Relaxed structures from a DFT study of Ge on B's site in BP (F-43m)

They can include metastable forms and reference structures, such as a clean host or a free molecule. Learned potentials proposed many of the starting structures, and made any amorphous part.

A periodic cell (B26GeP27, charge +1), relaxed in r2SCAN:
54
Lattice="-6.8043 0 6.8043 0 6.8043 6.8043 -6.8043 6.8043 0" pbc="T T T"
B -2.295 2.298 0.016
B -4.508 4.508 0.016
B -2.291 0.012 2.299
B -4.534 2.269 2.278
B -0.012 2.294 2.299
B -6.791 4.512 2.299
B -2.269 4.537 2.278
B -4.512 6.794 2.299
P -3.402 3.403 3.403
P -5.67 5.672 3.409
P -7.937 7.938 3.409
B -6.8 2.3 4.513
B -9.068 4.541 4.541
B -4.533 4.536 4.544
B -11.311 6.806 4.512
B -6.804 6.805 4.545
B -2.297 6.805 4.512
B -9.074 9.075 4.544
B -4.539 9.069 4.541
B -6.807 11.311 4.513
P -5.673 3.41 5.671
P -7.937 5.673 5.669
P -3.406 5.675 5.671
P -10.202 7.936 5.671
P -5.67 7.938 5.669
P -7.934 10.201 5.671
B -4.511 2.296 6.806
B -6.804 4.542 6.809
B -9.069 6.805 6.809
B -4.538 6.806 6.809
B -6.803 9.069 6.809
B -9.097 11.315 6.806
P -7.937 3.413 7.935
P -10.199 5.673 7.935
P -5.671 5.673 7.933
P -7.937 7.938 7.934
P -3.408 7.938 7.935
P -10.206 10.207 7.927
P -5.671 10.198 7.935
P -12.355 8.062 8.066
P -8.057 12.352 8.067
B -4.537 4.54 9.07
B -6.803 6.805 9.072
B -9.07 9.071 9.071
P -7.934 5.675 10.199
P -10.208 7.937 10.199
P -5.673 7.935 10.199
P -12.475 10.206 10.199
P -7.936 10.209 10.199
P -10.204 12.478 10.199
P -8.079 8.084 12.338
P -12.333 12.331 12.338
P -10.206 10.207 12.468
Ge -6.804 6.806 13.587

A periodic cell (B26GeP27, charge -1), relaxed in r2SCAN:
54
Lattice="-6.8043 0 6.8043 0 6.8043 6.8043 -6.8043 6.8043 0" pbc="T T T"
B -2.281 2.303 0.025
B -4.506 4.52 0.026
B -4.534 2.268 2.282
B -6.788 4.522 2.306
B -9.084 6.819 2.307
B -4.51 6.806 2.307
B -6.804 9.104 2.307
P -3.395 3.409 3.405
P -5.659 5.68 3.395
P -7.934 7.945 3.395
B -6.794 2.307 4.526
B -11.305 6.812 4.527
B -6.796 6.813 4.543
B -2.286 6.814 4.527
B -6.799 11.321 4.526
B -4.53 4.545 4.554
B -9.056 4.552 4.556
B -9.061 9.083 4.554
B -4.536 9.073 4.555
P -5.655 3.415 5.675
P -7.933 5.678 5.67
P -3.396 5.676 5.676
P -5.658 7.948 5.67
P -10.196 7.952 5.674
P -7.935 10.212 5.676
B -6.794 4.547 6.815
Ge -13.601 6.812 6.812
B -9.062 6.817 6.816
B -4.531 6.809 6.816
B -11.311 9.104 6.821
B -6.799 9.077 6.816
B -9.085 11.326 6.821
P -7.932 3.411 7.942
P -10.2 5.681 7.942
P -5.656 5.675 7.936
P -7.937 7.949 7.937
P -3.391 7.945 7.94
P -10.198 10.215 7.932
P -5.66 10.215 7.94
P -12.326 8.091 8.072
P -8.07 12.34 8.072
B -9.059 4.552 9.089
B -6.795 6.813 9.079
B -9.064 9.084 9.09
B -11.333 11.346 9.09
P -7.932 5.68 10.207
P -10.2 7.943 10.209
P -5.659 7.947 10.208
P -12.466 10.214 10.21
P -7.932 10.216 10.21
P -10.196 12.485 10.21
P -8.069 8.087 12.338
P -12.326 12.343 12.338
P -10.199 10.215 12.474

A periodic cell (B26GeP27, atomic moments summing to 0.3 μB), relaxed in r2SCAN:
54
Lattice="-6.8043 0 6.8043 0 6.8043 6.8043 -6.8043 6.8043 0" pbc="T T T"
B -4.508 4.517 0.013
B -2.282 0.015 2.297
B -4.533 2.27 2.274
B -0.003 2.297 2.295
B -6.791 4.521 2.296
B -4.51 6.806 2.297
P -3.397 3.408 3.397
P -5.662 5.678 3.395
P -7.935 7.946 3.396
B -6.797 2.306 4.515
B -9.061 4.55 4.543
B -4.529 4.543 4.544
B -11.307 6.811 4.514
B -6.799 6.811 4.536
B -9.068 9.081 4.545
B -4.538 9.075 4.543
P -5.662 3.414 5.667
P -7.934 5.679 5.665
P -3.399 5.678 5.669
P -10.2 7.945 5.668
P -5.665 7.944 5.664
P -7.934 10.208 5.668
Ge -6.796 0.011 6.793
B -9.089 2.302 6.818
B -4.507 2.302 6.81
B -6.798 4.546 6.807
B -9.065 6.814 6.808
B -4.533 6.811 6.808
B -6.798 9.077 6.807
B -9.09 11.322 6.809
P -7.934 3.413 7.934
P -10.202 5.679 7.932
P -5.663 5.676 7.929
P -7.934 7.947 7.93
P -3.396 7.944 7.933
P -10.201 10.215 7.925
P -5.665 10.211 7.934
P -12.343 8.074 8.056
P -8.06 12.352 8.057
B -9.065 4.549 9.08
B -4.533 4.543 9.076
B -6.798 6.812 9.07
B -9.067 9.079 9.075
P -7.931 5.681 10.199
P -10.204 7.943 10.2
P -5.666 7.944 10.2
P -12.472 10.212 10.2
P -7.933 10.215 10.199
P -10.199 12.485 10.198
B -9.094 6.812 11.319
B -13.605 11.32 11.321
P -8.069 8.084 12.336
P -12.332 12.345 12.337
P -10.201 10.214 12.466

A periodic cell (B63GeP64, atomic moments summing to 0.3 μB), relaxed in r2SCAN:
128
Lattice="-9.0723 0 9.0723 0 9.0723 9.0723 -9.0723 9.0723 0" pbc="T T T"
B -2.306 2.302 0.004
B -4.537 4.535 0.005
B -6.766 6.765 0.004
Ge -9.071 9.07 0.004
B -2.308 0 2.308
B -4.539 2.267 2.271
B -0.003 2.303 2.307
B -6.802 4.533 2.269
B -2.268 4.535 2.269
B -9.068 6.765 2.306
B -4.535 6.8 2.269
B -6.767 9.064 2.305
P -3.4 3.401 3.401
P -5.671 5.671 3.402
P -7.94 7.941 3.409
P -10.209 10.209 3.407
B -4.535 0.002 4.537
B -6.802 2.267 4.535
B -9.067 4.535 4.535
B -4.535 4.532 4.537
B -0.004 4.534 4.538
B -11.342 6.803 4.542
B -6.804 6.801 4.538
B -2.269 6.8 4.535
B -9.074 9.072 4.541
B -4.537 9.066 4.536
B -11.341 11.338 4.54
B -6.804 11.34 4.542
P -5.671 3.402 5.672
P -7.939 5.674 5.673
P -3.401 5.671 5.671
P -10.208 7.94 5.673
P -5.673 7.939 5.673
P -12.471 10.208 5.674
P -7.939 10.209 5.673
P -10.207 12.473 5.673
B -6.766 0 6.766
B -9.068 2.302 6.767
B -11.34 4.539 6.805
B -6.804 4.535 6.805
B -13.604 6.804 6.804
B -9.072 6.804 6.807
B -4.537 6.8 6.804
B -0.002 6.766 6.767
B -11.338 9.07 6.807
B -6.806 9.07 6.807
B -2.305 9.065 6.768
B -13.605 11.339 6.803
B -9.072 11.338 6.807
B -4.541 11.339 6.806
B -11.342 13.604 6.804
B -6.804 13.602 6.805
P -7.938 3.409 7.938
P -10.207 5.674 7.938
P -5.673 5.673 7.939
P -12.471 7.94 7.937
P -7.939 7.94 7.94
P -3.408 7.94 7.939
P -14.738 10.209 7.936
P -10.207 10.208 7.939
P -5.673 10.208 7.939
P -12.471 12.473 7.938
P -7.937 12.474 7.938
P -10.208 14.741 7.937
B -6.767 2.302 9.07
B -9.072 4.539 9.073
B -4.535 4.535 9.07
B -11.338 6.804 9.073
B -6.805 6.804 9.074
B -2.306 6.765 9.071
B -13.604 9.072 9.071
B -9.072 9.072 9.074
B -4.54 9.071 9.075
B -11.339 11.338 9.074
B -6.806 11.337 9.073
B -9.072 13.605 9.072
P -10.207 3.409 10.206
P -12.471 5.673 10.205
P -7.938 5.675 10.207
P -14.736 7.94 10.206
P -10.206 7.94 10.207
P -5.673 7.94 10.208
P -12.472 10.208 10.206
P -7.938 10.208 10.207
P -3.407 10.209 10.208
P -14.725 12.495 10.208
P -10.207 12.475 10.207
P -5.673 12.473 10.207
P -12.493 14.727 10.209
P -7.937 14.74 10.206
P -16.865 10.352 10.353
P -10.355 16.869 10.354
B -6.804 4.54 11.341
B -9.071 6.804 11.34
B -4.541 6.803 11.342
B -11.339 9.071 11.339
B -6.805 9.07 11.34
B -13.603 11.34 11.341
B -9.072 11.338 11.339
B -11.34 13.602 11.341
P -10.206 5.673 12.471
P -12.472 7.939 12.472
P -7.937 7.94 12.472
P -14.724 10.211 12.493
P -10.206 10.208 12.472
P -5.673 10.208 12.472
P -17.009 12.496 12.493
P -12.474 12.477 12.475
P -7.937 12.473 12.472
P -14.745 14.747 12.473
P -10.21 14.727 12.493
P -12.493 17.013 12.494
B -6.804 6.804 13.605
B -9.07 9.071 13.605
B -11.339 11.339 13.605
B -13.608 13.61 13.609
P -10.207 7.94 14.736
P -12.494 10.21 14.723
P -7.936 10.209 14.737
P -14.742 12.478 14.743
P -10.207 12.496 14.724
P -17.008 14.726 14.724
P -12.474 14.747 14.745
P -14.724 17.014 14.723
P -10.351 10.351 16.867
P -16.863 16.869 16.865
P -12.493 12.496 17.01
P -14.724 14.726 17.008

A periodic cell (B63GeP64, charge +1), relaxed in r2SCAN:
128
Lattice="-9.0723 0 9.0723 0 9.0723 9.0723 -9.0723 9.0723 0" pbc="T T T"
B -2.306 2.305 0.007
B -4.536 4.537 0.003
B -6.767 6.767 0.005
Ge -9.072 9.071 0.002
B -2.309 0.006 2.31
B -4.539 2.272 2.272
B -0.005 2.307 2.308
B -6.802 4.535 2.271
B -2.271 4.539 2.271
B -9.069 6.767 2.307
B -4.535 6.803 2.27
B -6.768 9.07 2.305
P -3.403 3.404 3.404
P -5.67 5.671 3.404
P -7.94 7.94 3.412
P -10.206 10.206 3.415
B -4.536 0.004 4.538
B -6.801 2.272 4.534
B -2.271 2.272 4.54
B -9.069 4.537 4.537
B -4.537 4.538 4.538
B -0.004 4.538 4.538
B -11.341 6.803 4.542
B -6.803 6.804 4.539
B -2.271 6.803 4.535
B -9.073 9.073 4.545
B -4.536 9.069 4.538
B -6.804 11.34 4.54
P -5.67 3.404 5.671
P -7.939 5.671 5.671
P -3.403 5.671 5.672
P -10.207 7.937 5.675
P -5.67 7.939 5.671
P -12.474 10.206 5.671
P -7.937 10.207 5.675
P -10.206 12.475 5.671
B -6.763 0.007 6.765
B -9.067 2.306 6.768
B -4.533 2.272 6.802
B -11.34 4.539 6.805
B -6.803 4.54 6.803
B -2.271 4.534 6.802
B -13.602 6.804 6.804
B -9.07 6.805 6.806
B -4.539 6.804 6.803
B -0.005 6.766 6.767
B -11.34 9.074 6.805
B -6.805 9.071 6.805
B -2.304 9.069 6.77
B -9.074 11.34 6.805
B -4.54 11.34 6.805
B -6.803 13.603 6.804
P -7.939 3.414 7.941
P -10.207 5.674 7.938
P -5.67 5.671 7.939
P -12.47 7.937 7.938
P -7.938 7.939 7.94
P -3.412 7.939 7.941
P -14.73 10.207 7.94
P -10.206 10.206 7.939
P -5.674 10.207 7.939
P -12.474 12.475 7.939
P -7.937 12.47 7.938
P -10.206 14.732 7.94
B -6.765 2.307 9.069
B -9.072 4.545 9.073
B -4.536 4.537 9.068
B -11.34 6.804 9.075
B -6.805 6.805 9.072
B -2.307 6.765 9.069
B -13.6 9.073 9.073
B -9.073 9.072 9.072
B -4.545 9.072 9.074
B -11.34 11.34 9.071
B -6.804 11.34 9.075
B -9.073 13.601 9.073
P -10.205 3.414 10.206
P -12.475 5.67 10.207
P -7.937 5.674 10.209
P -14.733 7.941 10.205
P -10.206 7.939 10.207
P -5.675 7.936 10.209
P -12.47 10.207 10.209
P -7.939 10.205 10.206
P -3.415 10.205 10.207
P -14.72 12.496 10.207
P -10.207 12.47 10.208
P -5.67 12.476 10.206
P -12.496 14.72 10.209
P -7.94 14.732 10.206
P -16.874 10.347 10.343
P -10.35 16.872 10.348
B -6.804 4.539 11.341
B -9.075 6.804 11.341
B -4.541 6.803 11.342
B -11.34 9.07 11.341
B -6.805 9.074 11.341
B -13.605 11.341 11.341
B -9.07 11.34 11.341
B -11.341 13.603 11.342
P -10.207 5.67 12.476
P -12.475 7.938 12.475
P -7.937 7.936 12.471
P -14.722 10.206 12.496
P -10.207 10.207 12.471
P -5.67 10.206 12.475
P -17.011 12.496 12.497
P -12.473 12.471 12.474
P -7.938 12.475 12.475
P -14.742 14.74 12.475
P -10.208 14.721 12.496
P -12.497 17.008 12.497
B -6.803 6.803 13.603
B -9.072 9.072 13.601
B -11.34 11.34 13.606
B -13.608 13.606 13.609
P -10.205 7.94 14.733
P -12.494 10.205 14.724
P -7.938 10.206 14.731
P -14.742 12.472 14.744
P -10.206 12.494 14.723
P -17.008 14.722 14.723
P -12.473 14.74 14.744
P -14.721 17.008 14.722
P -10.341 10.344 16.876
P -16.868 16.871 16.868
P -12.494 12.494 17.012
P -14.722 14.722 17.009

A periodic cell (B26GeP27, charge +1), relaxed in HSE06:
54
Lattice="-6.8043 0 6.8043 0 6.8043 6.8043 -6.8043 6.8043 0" pbc="T T T"
B -2.295 2.298 0.016
B -4.508 4.508 0.016
B -2.291 0.012 2.299
B -4.534 2.269 2.278
B -0.012 2.294 2.299
B -6.791 4.512 2.299
B -2.269 4.537 2.278
B -4.512 6.794 2.299
P -3.402 3.403 3.403
P -5.67 5.672 3.409
P -7.937 7.938 3.409
B -6.8 2.3 4.513
B -9.068 4.541 4.541
B -4.533 4.536 4.544
B -11.311 6.806 4.512
B -6.804 6.805 4.545
B -2.297 6.805 4.512
B -9.074 9.075 4.544
B -4.539 9.069 4.541
B -6.807 11.311 4.513
P -5.673 3.41 5.671
P -7.937 5.673 5.669
P -3.406 5.675 5.671
P -10.202 7.936 5.671
P -5.67 7.938 5.669
P -7.934 10.201 5.671
B -4.511 2.296 6.806
B -6.804 4.542 6.809
B -9.069 6.805 6.809
B -4.538 6.806 6.809
B -6.803 9.069 6.809
B -9.097 11.315 6.806
P -7.937 3.413 7.935
P -10.199 5.673 7.935
P -5.671 5.673 7.933
P -7.937 7.938 7.934
P -3.408 7.938 7.935
P -10.206 10.207 7.927
P -5.671 10.198 7.935
P -12.355 8.062 8.066
P -8.057 12.352 8.067
B -4.537 4.54 9.07
B -6.803 6.805 9.072
B -9.07 9.071 9.071
P -7.934 5.675 10.199
P -10.208 7.937 10.199
P -5.673 7.935 10.199
P -12.475 10.206 10.199
P -7.936 10.209 10.199
P -10.204 12.478 10.199
P -8.079 8.084 12.338
P -12.333 12.331 12.338
P -10.206 10.207 12.468
Ge -6.804 6.806 13.587

A periodic cell (B26GeP27, net moment 1 μB), relaxed in HSE06:
54
Lattice="-6.8043 0 6.8043 0 6.8043 6.8043 -6.8043 6.8043 0" pbc="T T T"
B -2.288 2.304 0.016
B -4.505 4.516 0.016
B -2.284 0.017 2.299
B -4.532 2.272 2.275
B -0.006 2.3 2.297
B -6.787 4.52 2.298
B -4.509 6.802 2.299
P -3.397 3.41 3.4
P -5.664 5.68 3.398
P -7.933 7.944 3.398
B -6.795 2.306 4.514
B -9.061 4.549 4.543
B -4.531 4.543 4.543
B 0.001 4.514 4.514
B -11.307 6.813 4.514
B -6.799 6.812 4.539
B -9.067 9.081 4.543
B -4.536 9.074 4.543
P -5.663 3.416 5.668
P -7.933 5.679 5.663
P -3.401 5.678 5.668
P -10.197 7.946 5.668
P -5.664 7.945 5.663
P -7.934 10.208 5.668
Ge -6.799 0.007 6.798
B -4.507 2.302 6.808
B -6.798 4.548 6.807
B -9.063 6.814 6.807
B -4.535 6.81 6.807
B -6.8 9.075 6.807
B -9.091 11.322 6.808
P -7.933 3.416 7.932
P -10.198 5.68 7.932
P -5.662 5.676 7.93
P -7.935 7.947 7.93
P -3.4 7.943 7.932
P -10.201 10.214 7.925
P -5.665 10.208 7.932
P -12.335 8.083 8.066
P -8.067 12.345 8.066
B -9.066 4.547 9.08
B -4.532 4.543 9.075
B -6.799 6.812 9.069
B -9.066 9.08 9.075
P -7.932 5.68 10.196
P -10.203 7.944 10.198
P -5.666 7.943 10.197
P -12.469 10.212 10.198
P -7.933 10.216 10.198
P -10.199 12.484 10.198
B -9.095 6.81 11.318
P -8.076 8.09 12.331
P -12.326 12.337 12.331
P -10.201 10.214 12.464

A periodic cell (B26GeP27, charge -1), relaxed in HSE06:
54
Lattice="-6.8043 0 6.8043 0 6.8043 6.8043 -6.8043 6.8043 0" pbc="T T T"
B -2.283 2.304 0.027
B -4.505 4.518 0.027
Ge -6.796 6.813 0.019
B -4.532 2.27 2.283
B -6.786 4.521 2.307
B -9.085 6.821 2.309
B -4.508 6.805 2.309
B -6.806 9.105 2.307
P -3.394 3.411 3.407
P -5.661 5.682 3.397
P -7.932 7.944 3.397
B -6.792 2.306 4.525
B -11.305 6.813 4.525
B -6.796 6.813 4.544
B -2.287 6.812 4.525
B -6.8 11.32 4.525
B -4.531 4.544 4.553
B -9.056 4.552 4.556
B -9.061 9.081 4.553
B -4.536 9.073 4.556
P -5.656 3.416 5.675
P -7.932 5.679 5.669
P -3.398 5.675 5.674
P -5.66 7.947 5.669
P -10.195 7.95 5.674
P -7.936 10.21 5.675
B -6.793 4.549 6.815
B -9.06 6.818 6.815
B -4.532 6.808 6.816
B -11.309 9.106 6.819
B -6.799 9.077 6.815
B -9.088 11.324 6.819
P -7.931 3.413 7.94
P -10.198 5.683 7.939
P -5.656 5.675 7.937
P -3.394 7.944 7.939
P -7.936 7.951 7.937
P -10.198 10.215 7.935
P -5.661 10.213 7.94
P -12.317 8.099 8.079
P -8.079 12.331 8.079
B -9.06 4.552 9.087
B -6.796 6.813 9.078
B -9.063 9.084 9.091
B -11.333 11.346 9.091
P -7.932 5.679 10.205
P -10.201 7.946 10.208
P -5.66 7.946 10.205
P -12.464 10.213 10.209
P -7.932 10.217 10.209
P -10.196 12.484 10.208
P -8.075 8.092 12.334
P -12.321 12.338 12.334
P -10.198 10.215 12.472

A periodic cell (B26GeP27, charge +1), relaxed in DD-RSH-CAM:
54
Lattice="-6.8043 0 6.8043 0 6.8043 6.8043 -6.8043 6.8043 0" pbc="T T T"
B -2.295 2.298 0.016
B -4.508 4.508 0.016
B -2.291 0.012 2.299
B -4.534 2.269 2.278
B -0.012 2.294 2.299
B -6.791 4.512 2.299
B -2.269 4.537 2.278
B -4.512 6.794 2.299
P -3.402 3.403 3.403
P -5.67 5.672 3.409
P -7.937 7.938 3.409
B -6.8 2.3 4.513
B -9.068 4.541 4.541
B -4.533 4.536 4.544
B -11.311 6.806 4.512
B -6.804 6.805 4.545
B -2.297 6.805 4.512
B -9.074 9.075 4.544
B -4.539 9.069 4.541
B -6.807 11.311 4.513
P -5.673 3.41 5.671
P -7.937 5.673 5.669
P -3.406 5.675 5.671
P -10.202 7.936 5.671
P -5.67 7.938 5.669
P -7.934 10.201 5.671
B -4.511 2.296 6.806
B -6.804 4.542 6.809
B -9.069 6.805 6.809
B -4.538 6.806 6.809
B -6.803 9.069 6.809
B -9.097 11.315 6.806
P -7.937 3.413 7.935
P -10.199 5.673 7.935
P -5.671 5.673 7.933
P -7.937 7.938 7.934
P -3.408 7.938 7.935
P -10.206 10.207 7.927
P -5.671 10.198 7.935
P -12.355 8.062 8.066
P -8.057 12.352 8.067
B -4.537 4.54 9.07
B -6.803 6.805 9.072
B -9.07 9.071 9.071
P -7.934 5.675 10.199
P -10.208 7.937 10.199
P -5.673 7.935 10.199
P -12.475 10.206 10.199
P -7.936 10.209 10.199
P -10.204 12.478 10.199
P -8.079 8.084 12.338
P -12.333 12.331 12.338
P -10.206 10.207 12.468
Ge -6.804 6.806 13.587

A periodic cell (B26GeP27, net moment 1 μB), relaxed in DD-RSH-CAM:
54
Lattice="-6.8043 0 6.8043 0 6.8043 6.8043 -6.8043 6.8043 0" pbc="T T T"
B -2.288 2.304 0.017
B -4.505 4.515 0.017
B -2.285 0.018 2.3
B -4.532 2.272 2.276
B -0.007 2.3 2.298
B -6.786 4.519 2.299
B -4.508 6.801 2.3
P -3.397 3.41 3.4
P -5.664 5.68 3.398
P -7.933 7.944 3.398
B -6.794 2.306 4.514
B -9.061 4.549 4.543
B -4.53 4.543 4.544
B -11.306 6.813 4.514
B -6.799 6.812 4.54
B -9.067 9.081 4.544
B -4.536 9.074 4.543
B -6.803 11.317 4.514
P -5.664 3.416 5.668
P -7.934 5.679 5.663
P -3.401 5.678 5.667
P -10.197 7.945 5.668
P -5.664 7.945 5.662
P -7.934 10.208 5.668
Ge -6.799 0.007 6.794
B -4.507 2.302 6.808
B -6.798 4.548 6.807
B -9.063 6.813 6.808
B -4.535 6.81 6.808
B -6.799 9.075 6.807
B -9.091 11.322 6.808
P -7.933 3.416 7.932
P -10.197 5.68 7.931
P -5.662 5.676 7.929
P -7.935 7.947 7.929
P -3.4 7.943 7.931
P -10.201 10.214 7.924
P -5.665 10.208 7.932
P -12.336 8.083 8.067
P -8.066 12.345 8.067
B -9.066 4.547 9.08
B -4.532 4.543 9.076
B -6.799 6.812 9.07
B -9.066 9.08 9.076
P -7.932 5.68 10.196
P -10.203 7.944 10.197
P -5.666 7.943 10.196
P -12.469 10.212 10.198
P -7.933 10.215 10.198
P -10.199 12.484 10.197
B -9.096 6.81 11.318
P -8.078 8.094 12.329
P -12.323 12.334 12.328
P -10.201 10.214 12.464

A periodic cell (B26GeP27, charge -1), relaxed in DD-RSH-CAM:
54
Lattice="-6.8043 0 6.8043 0 6.8043 6.8043 -6.8043 6.8043 0" pbc="T T T"
B -2.283 2.305 0.028
B -4.505 4.517 0.028
B -4.532 2.27 2.284
B -6.785 4.52 2.309
B -9.085 6.822 2.31
B -4.507 6.804 2.31
B -6.808 9.106 2.309
P -3.394 3.411 3.407
P -5.661 5.681 3.398
P -7.931 7.944 3.398
B -6.792 2.307 4.525
B -11.304 6.813 4.526
B -6.796 6.813 4.545
B -2.288 6.812 4.526
B -6.801 11.319 4.524
B -4.53 4.544 4.554
B -9.056 4.553 4.556
B -9.062 9.082 4.554
B -4.536 9.073 4.556
P -5.657 3.416 5.675
P -7.932 5.679 5.668
P -3.398 5.676 5.674
P -10.195 7.95 5.674
P -5.66 7.947 5.668
P -7.935 10.209 5.675
B -6.794 4.549 6.816
Ge -13.6 6.813 6.819
B -9.06 6.818 6.816
B -4.532 6.808 6.816
B -11.309 9.106 6.819
B -6.799 9.077 6.816
B -9.088 11.324 6.819
P -7.931 3.414 7.939
P -10.198 5.682 7.939
P -5.656 5.675 7.936
P -3.394 7.944 7.939
P -7.936 7.95 7.937
P -10.198 10.215 7.934
P -5.661 10.212 7.939
P -12.32 8.097 8.079
P -8.077 12.333 8.079
B -9.061 4.552 9.089
B -6.796 6.813 9.078
B -9.063 9.084 9.091
B -11.333 11.346 9.091
P -7.932 5.68 10.204
P -10.201 7.946 10.208
P -5.66 7.946 10.204
P -12.464 10.213 10.208
P -7.932 10.217 10.208
P -10.196 12.484 10.208
P -8.078 8.095 12.332
P -12.319 12.335 12.332
P -10.198 10.215 12.472
